Relaxed structures: Ag2Cu3Al5

The amount of Pt in Ag2Cu3Al5 was varied, by putting it in place of one Ag atom (12-fold site) in cells of 30 and 20 atoms. In each cell the atoms and the lattice relaxed.

Ag2Cu3Al5 (Cm), relaxed in PBEsol (VASP):
{"group": "Cm", "cell": {"a": 12.396, "b": 4.137, "c": 7.167, "beta": 125.12}, "sites": [["Ag", "2a", 0.254, 0, 0.2518], ["Ag", "2a", 0.3945, 0.5, 0.2245], ["Al", "2a", 0.0073, 0.5, 0.5116], ["Al", "2a", 0.1085, 0.5, 0.9803], ["Al", "2a", 0.1579, 0, 0.4799], ["Al", "2a", 0.35, 0.5, 0.557], ["Al", "2a", 0.3768, 0, 0.9716], ["Cu", "2a", 0.1125, 0, 0.779], ["Cu", "2a", 0.2423, 0.5, 0.7586], ["Cu", "2a", 0.4961, 0.5, 0.9857]]}

Pt substituting for Ag (12-fold site) in Ag2Cu3Al5 (Cm), 16.7% Pt, relaxed in r2SCAN (VASP):
30
Lattice="-4.1147 0 5.8405 2.1123 -6.2267 5.8119 2.1123 6.2267 5.8119" pbc="T T T"
Ag -0.519 -0.034 2.514
Ag 0.007 -2.076 4.334
Ag 0.029 2.023 4.335
Al -1.636 0.002 5.019
Cu -4.015 0.003 5.798
Al -0.487 -2.076 6.795
Al -0.595 2.077 6.771
Cu -2.049 0.016 7.449
Ag 1.593 2.11 8.326
Pt 1.54 -2.076 8.357
Al 0.016 -4.124 8.668
Al 0.016 -0.027 8.668
Al -0.051 4.151 8.746
Cu -1.579 -2.076 9.045
Cu -1.514 2.068 9.075
Ag 2.142 0.052 10.147
Al -2.461 4.151 10.205
Al -2.316 -4.146 10.273
Al -2.316 -0.005 10.273
Al 0.494 -2.076 10.764
Al 0.476 2.074 10.831
Cu -1.884 -2.076 11.59
Cu -1.903 2.072 11.61
Al 1.517 -0.002 12.583
Al -1.332 4.151 12.881
Al -1.441 -4.107 12.999
Al -1.441 -0.044 12.999
Cu 0.068 -2.076 13.232
Cu 0.063 2.059 13.261
Cu 0.598 0.007 14.887

Pt substituting for Ag (12-fold site) in Ag2Cu3Al5 (Cm), 16.7% Pt, relaxed in PBEsol (VASP):
30
Lattice="-4.0734 0 5.8137 2.1209 -6.2227 5.8063 2.1209 6.2227 5.8063" pbc="T T T"
Ag -0.503 -0.03 2.52
Ag 0.024 -2.074 4.307
Ag 0.046 2.026 4.306
Al -1.608 0.004 5.007
Cu -3.99 0.004 5.778
Al -0.538 2.078 6.745
Al -0.439 -2.074 6.765
Cu -2.017 0.017 7.433
Ag 1.618 2.104 8.326
Pt 1.571 -2.074 8.353
Al 0.046 -4.123 8.647
Al 0.046 -0.026 8.647
Al -0.014 4.148 8.722
Cu -1.537 -2.074 9.015
Cu -1.477 2.067 9.044
Ag 2.167 0.048 10.112
Al -2.294 -4.143 10.247
Al -2.294 -0.006 10.247
Al -2.425 4.148 10.188
Al 0.528 -2.074 10.752
Al 0.513 2.071 10.813
Cu -1.849 -2.074 11.562
Cu -1.869 2.07 11.584
Al 1.583 -0.004 12.551
Al -1.292 4.148 12.853
Al -1.388 -4.108 12.958
Al -1.388 -0.04 12.958
Cu 0.107 -2.074 13.216
Cu 0.104 2.057 13.24
Cu 0.644 0.007 14.85

Pt substituting for Ag (12-fold site) in Ag2Cu3Al5 (Cm), 25% Pt, relaxed in r2SCAN (VASP):
20
Lattice="-2.1003 2.0775 -5.8127 -6.202 -2.0731 0.034 -4.1047 4.1509 5.8447" pbc="T T T"
Cu -6.245 -0.004 -4.205
Ag -2.623 2.073 -3.299
Cu -5.702 2.069 -2.548
Ag -2.079 0.045 -1.462
Ag -8.28 2.038 -1.446
Al -6.613 4.155 -1.417
Al -6.5 -0.001 -1.337
Al -3.733 2.086 -0.783
Al -9.901 4.15 -0.815
Cu -6.104 2.092 -0.022
Cu -12.282 4.137 0.019
Al -2.705 -0.001 0.965
Al -8.819 2.077 1.013
Al -5.636 4.107 1.348
Al -5.646 0.048 1.374
Cu -4.155 2.081 1.658
Pt -6.776 2.081 2.577
Al -2.103 2.116 2.873
Al -8.301 4.115 2.889
Cu -9.869 2.087 3.278

Pt substituting for Ag (12-fold site) in Ag2Cu3Al5 (Cm), 25% Pt, relaxed in PBEsol (VASP):
20
Lattice="-2.1122 2.0766 -5.8105 -6.1698 -2.072 0.0097 -4.0605 4.148 5.8177" pbc="T T T"
Al -4.764 2.075 -4.867
Cu -6.233 -0.002 -4.213
Ag -2.617 2.072 -3.288
Cu -5.683 2.067 -2.572
Ag -2.073 0.042 -1.488
Ag -8.239 2.04 -1.494
Al -6.497 -0.001 -1.355
Al -6.602 4.153 -1.431
Al -3.714 2.086 -0.791
Al -9.858 4.146 -0.843
Cu -6.087 2.09 -0.043
Cu -12.238 4.137 -0.022
Al -8.743 2.076 0.965
Al -5.609 0.044 1.344
Al -5.597 4.109 1.317
Cu -4.131 2.078 1.648
Pt -6.722 2.08 2.557
Al -8.245 4.115 2.849
Al -2.079 2.112 2.858
Cu -9.803 2.086 3.228
